Relaxed structures: SnGe5SeTe5

In SnGe5SeTe5, one Sn atom in 4 was replaced by Cu, Ga or Bi. All runs used one cell of 48 atoms, in which the atoms and the lattice relaxed.

SnGe5SeTe5 (Pm), relaxed in r2SCAN:
{"group": "Pm", "cell": {"a": 7.842, "b": 4.198, "c": 10.349, "beta": 92.62}, "sites": [["Ge", "1a", 0.3018, 0, 0.678], ["Ge", "1a", 0.6488, 0, 0.3369], ["Ge", "1a", 0.9617, 0, 0.0141], ["Ge", "1b", 0.4828, 0.5, 0.9992], ["Ge", "1b", 0.8079, 0.5, 0.6724], ["Se", "1b", 0.8595, 0.5, 0.1505], ["Sn", "1b", 0.1388, 0.5, 0.327], ["Te", "1a", 0.0159, 0, 0.5075], ["Te", "1a", 0.3704, 0, 0.1575], ["Te", "1a", 0.6897, 0, 0.8303], ["Te", "1b", 0.1914, 0.5, 0.8346], ["Te", "1b", 0.5313, 0.5, 0.492]]}

SnGe5SeTe5 (Pm), relaxed in PBEsol:
{"group": "Pm", "cell": {"a": 7.431, "b": 4.176, "c": 10.25, "beta": 90.47}, "sites": [["Ge", "1a", 0.3122, 0, 0.6769], ["Ge", "1a", 0.6557, 0, 0.3316], ["Ge", "1a", 0.9672, 0, 0.0143], ["Ge", "1b", 0.4939, 0.5, 0.9925], ["Ge", "1b", 0.8177, 0.5, 0.6656], ["Se", "1b", 0.8444, 0.5, 0.157], ["Sn", "1b", 0.1437, 0.5, 0.3218], ["Te", "1a", 0.011, 0, 0.5128], ["Te", "1a", 0.3646, 0, 0.1585], ["Te", "1a", 0.6849, 0, 0.8336], ["Te", "1b", 0.1817, 0.5, 0.8397], ["Te", "1b", 0.5228, 0.5, 0.4957]]}

Cu substituting for Sn in SnGe5SeTe5 (Pm), 1 in 4, relaxed in r2SCAN:
48
Lattice="-7.8984 8.3214 -0.2286 -7.8984 -8.3214 -0.2286 -7.5741 0 10.0346" pbc="T T T"
Te -14.209 -2.066 1.316
Te -14.205 2.08 1.307
Te -10.275 -4.158 1.429
Te -6.311 -2.095 1.544
Te -10.265 0.01 1.47
Te -6.327 2.08 1.522
Te -10.265 4.15 1.47
Te -2.376 -0.002 1.657
Ge -13.293 -4.152 2.929
Ge -13.28 0.022 2.959
Ge -13.28 4.139 2.959
Ge -9.268 -6.241 3.068
Ge -9.274 -2.081 3.077
Ge -9.308 2.08 3.138
Ge -9.274 6.242 3.077
Ge -5.395 -0.008 3.158
Te -15.501 -4.149 4.626
Te -15.468 0.066 4.686
Te -15.468 4.095 4.686
Te -11.41 -6.241 4.863
Te -11.418 -2.072 4.876
Te -7.603 -0.012 4.854
Te -11.443 2.08 4.927
Te -11.418 6.232 4.876
Ge -18.317 -0.007 6.241
Cu -15.46 2.08 6.224
Sn -14.441 -6.241 6.463
Ge -10.419 -4.154 6.469
Sn -14.456 -2.031 6.465
Ge -10.453 0.009 6.519
Ge -10.453 4.152 6.519
Sn -14.456 6.191 6.465
Te -20.506 -0.008 8.04
Se -16.587 -2.064 8.231
Te -12.608 -4.153 8.269
Te -12.639 0.029 8.257
Se -16.573 2.08 8.274
Te -12.639 4.131 8.257
Se -8.685 2.08 8.438
Se -8.688 -2.096 8.459
Ge -15.731 -4.138 9.633
Ge -19.566 -2.127 9.653
Ge -15.734 0.052 9.656
Ge -19.542 2.08 9.679
Ge -15.734 4.109 9.656
Ge -11.668 -2.034 9.881
Ge -7.833 -0.023 9.862
Ge -11.674 2.08 9.909

Cu substituting for Sn in SnGe5SeTe5 (Pm), 1 in 4, relaxed in PBEsol:
48
Lattice="-7.4532 8.2841 -0.075 -7.4532 -8.2841 -0.075 -7.344 0 10.0934" pbc="T T T"
Ge -11.203 2.071 -0.073
Ge -3.799 2.071 -0.004
Te -13.505 -2.059 1.533
Te -13.503 2.071 1.517
Te -9.767 -4.156 1.613
Te -6.051 -2.083 1.608
Te -9.774 -0.007 1.627
Te -6.066 2.071 1.606
Te -9.774 4.149 1.627
Te -2.314 0.014 1.688
Ge -12.525 -4.137 3.175
Ge -12.492 0.017 3.169
Ge -5.072 -0.005 3.25
Ge -12.492 4.125 3.169
Ge -8.734 -6.213 3.291
Ge -8.74 -2.095 3.293
Ge -8.813 2.071 3.312
Ge -8.74 6.237 3.293
Te -14.776 -4.135 4.845
Te -7.323 -0.007 4.92
Te -14.711 0.077 4.907
Te -14.711 4.065 4.907
Te -10.928 -6.213 5.027
Te -10.928 -2.064 5.04
Te -10.928 6.206 5.04
Te -10.974 2.071 5.061
Cu -14.681 2.071 6.486
Ge -17.343 -0.002 6.591
Sn -13.724 -6.213 6.734
Ge -9.889 -4.14 6.666
Sn -13.742 -2.046 6.721
Ge -9.953 0.021 6.706
Ge -9.953 4.121 6.706
Sn -13.742 6.188 6.721
Te -12.096 -4.123 8.446
Se -15.94 -2.064 8.426
Te -19.549 -0.019 8.371
Te -12.17 0.065 8.404
Te -12.17 4.077 8.404
Se -8.486 -2.078 8.501
Se -15.895 2.071 8.474
Se -8.474 2.071 8.504
Ge -14.99 -4.132 9.864
Ge -15.003 0.021 9.864
Ge -7.537 -0.01 9.938
Ge -15.003 4.121 9.864
Ge -18.583 -2.158 9.962
Ge -11.13 -1.984 10.037

Ga substituting for Sn in SnGe5SeTe5 (Pm), 1 in 4, relaxed in r2SCAN:
48
Lattice="-7.8325 8.3577 -0.1919 -7.8325 -8.3577 -0.1919 -7.5603 0 10.0788" pbc="T T T"
Ge -11.84 2.089 -0.277
Te -14.107 2.089 1.345
Te -14.124 -2.088 1.363
Te -10.211 -4.179 1.506
Te -10.231 -0.007 1.476
Te -10.231 4.186 1.476
Te -6.291 -2.091 1.555
Te -6.298 2.089 1.559
Te -2.379 0 1.698
Ge -13.208 -4.176 2.995
Ge -13.204 0.011 3.004
Ge -13.204 4.168 3.004
Ge -9.209 -2.11 3.145
Ge -9.294 2.089 3.127
Ge -9.209 6.289 3.145
Ge -9.221 -6.268 3.163
Ge -5.375 -0.002 3.187
Te -15.42 -4.18 4.701
Te -15.389 0.054 4.726
Te -15.389 4.125 4.726
Te -11.363 -2.088 4.929
Te -7.587 0.001 4.893
Te -11.438 2.089 4.932
Te -11.363 6.267 4.929
Te -11.351 -6.268 4.956
Ge -18.214 -0.009 6.377
Sn -14.386 -2.071 6.547
Ge -10.428 0.016 6.54
Ga -14.404 2.089 6.53
Ge -10.428 4.163 6.54
Sn -14.386 6.25 6.547
Sn -14.378 -6.268 6.569
Ge -10.381 -4.17 6.569
Te -20.371 -0.015 8.158
Se -16.467 2.089 8.231
Te -12.538 -4.164 8.35
Se -16.528 -2.074 8.311
Te -12.614 0.057 8.302
Te -12.614 4.122 8.302
Se -8.696 -2.105 8.503
Se -8.702 2.089 8.512
Ge -15.684 -4.175 9.741
Ge -15.676 0.036 9.698
Ge -15.676 4.143 9.698
Ge -19.465 -2.135 9.767
Ge -7.852 -0.003 9.933
Ge -11.633 -2.044 9.959
Ge -11.632 2.089 9.971

Ga substituting for Sn in SnGe5SeTe5 (Pm), 1 in 4, relaxed in PBEsol:
48
Lattice="-7.4026 8.3106 -0.0471 -7.4026 -8.3106 -0.0471 -7.3336 0 10.1581" pbc="T T T"
Ge -11.168 -2.124 -0.05
Ge -3.766 -2.031 -0.003
Ge -11.08 2.078 -0.005
Ge -3.772 2.078 0.032
Te -13.455 -2.084 1.553
Te -6.053 -2.071 1.6
Te -13.425 2.078 1.551
Te -6.059 2.078 1.614
Te -9.728 -4.165 1.651
Te -9.738 -0.023 1.657
Te -2.326 0.01 1.698
Te -9.738 4.178 1.657
Ge -12.47 -4.154 3.217
Ge -12.463 0 3.216
Ge -12.463 4.155 3.216
Ge -5.068 -0.001 3.264
Ge -8.786 2.078 3.348
Ge -8.7 -6.233 3.354
Ge -8.677 -2.134 3.378
Ge -8.677 6.289 3.378
Te -7.316 0.003 4.945
Te -7.316 4.153 4.945
Te -14.678 0.052 4.952
Te -14.678 4.103 4.952
Te -10.893 -6.233 5.076
Te -10.887 -2.083 5.085
Te -10.956 2.078 5.091
Te -10.887 6.239 5.085
Ge -9.88 -4.167 6.75
Ge -17.282 0.011 6.703
Ge -9.925 0.015 6.744
Ge -9.925 4.14 6.744
Sn -13.678 -6.233 6.822
Sn -13.687 -2.078 6.815
Ga -13.694 2.078 6.841
Sn -13.687 6.233 6.815
Te -12.061 -4.159 8.524
Se -15.894 -2.072 8.511
Te -19.464 0.004 8.477
Te -12.122 0.054 8.483
Se -15.847 2.078 8.462
Se -8.487 2.078 8.548
Te -12.122 4.102 8.483
Se -8.491 -2.083 8.558
Ge -14.973 0.026 9.941
Ge -14.973 4.129 9.941
Ge -14.958 -4.155 9.958
Ge -7.555 0 10.005

Bi substituting for Sn in SnGe5SeTe5 (Pm), 1 in 4, relaxed in r2SCAN:
48
Lattice="-7.8238 8.4055 -0.1697 -7.8238 -8.4055 -0.1697 -7.583 0 10.197" pbc="T T T"
Ge -11.856 -2.084 -0.232
Ge -11.853 2.101 -0.221
Ge -4.032 -2.119 -0.063
Ge -4.04 2.101 -0.066
Te -14.108 -2.109 1.398
Te -14.1 2.101 1.406
Te -10.219 -4.214 1.543
Te -10.221 -0.01 1.515
Te -10.221 4.212 1.515
Te -6.284 -2.093 1.568
Te -6.295 2.101 1.582
Te -2.395 0.011 1.712
Ge -13.209 -4.211 3.049
Ge -13.201 -0.016 3.029
Ge -13.201 4.219 3.029
Ge -9.248 -6.304 3.207
Ge -9.25 -2.122 3.206
Ge -5.385 0.008 3.219
Ge -9.247 2.101 3.174
Ge -9.25 6.325 3.206
Te -15.417 -0.049 4.728
Te -15.416 -4.211 4.767
Te -7.593 -4.154 4.898
Te -7.592 0.008 4.937
Te -11.374 -6.304 5.025
Te -11.368 -2.105 5.019
Te -11.375 2.101 5.023
Te -11.368 6.308 5.019
Ge -18.238 -0.002 6.479
Ge -10.415 -4.201 6.649
Ge -10.4 -0.002 6.639
Ge -10.4 4.205 6.639
Sn -14.398 -6.304 6.666
Sn -14.386 -2.131 6.674
Bi -14.411 2.101 6.67
Sn -14.386 6.334 6.674
Te -20.366 -0.003 8.294
Se -16.546 -2.124 8.445
Te -12.542 -4.199 8.464
Te -12.547 0.005 8.452
Se -16.54 2.101 8.463
Te -12.547 4.198 8.452
Se -8.722 -2.079 8.615
Se -8.733 2.101 8.612
Ge -15.715 -4.222 9.876
Ge -15.705 -0.053 9.878
Ge -15.705 4.256 9.878
Ge -7.891 0.019 10.046

Bi substituting for Sn in SnGe5SeTe5 (Pm), 1 in 4, relaxed in PBEsol:
48
Lattice="-7.429 8.3607 -0.0443 -7.429 -8.3607 -0.0443 -7.3642 0 10.2211" pbc="T T T"
Ge -11.17 -2.067 0.017
Ge -11.201 2.09 0.009
Ge -3.741 -2.114 0.061
Ge -3.746 2.09 0.061
Te -13.493 -2.089 1.569
Te -6.064 -2.092 1.614
Te -13.497 2.09 1.572
Te -6.076 2.09 1.614
Te -9.764 -4.185 1.664
Te -9.758 0.01 1.655
Te -2.335 0.005 1.708
Te -9.758 4.171 1.655
Ge -12.522 -4.183 3.228
Ge -12.513 -0.006 3.22
Ge -12.513 4.186 3.22
Ge -5.094 0.003 3.272
Ge -8.766 -6.271 3.37
Ge -8.774 -2.076 3.364
Ge -8.734 2.09 3.367
Ge -8.774 6.256 3.364
Te -7.323 -4.147 4.944
Te -14.752 -0.033 4.899
Te -7.323 -0.001 4.972
Te -7.323 4.181 4.972
Te -10.946 -6.271 5.117
Te -10.943 -2.09 5.115
Te -10.937 2.09 5.13
Te -10.943 6.27 5.115
Ge -17.379 -0.002 6.735
Ge -9.95 -4.178 6.779
Ge -9.93 -0.009 6.79
Ge -9.93 4.19 6.79
Sn -13.747 -6.271 6.876
Sn -13.74 -2.104 6.885
Bi -13.753 2.09 6.868
Sn -13.74 6.284 6.885
Te -19.52 -0.001 8.529
Te -12.091 -4.179 8.573
Se -15.966 -2.102 8.575
Se -8.537 -2.078 8.619
Te -12.085 -0.013 8.586
Se -15.973 2.09 8.587
Se -8.538 2.09 8.612
Te -12.085 4.193 8.586
Ge -15.046 -4.189 10.018
Ge -15.033 -0.031 10.021
Ge -15.033 4.211 10.021
Ge -7.617 0.009 10.062
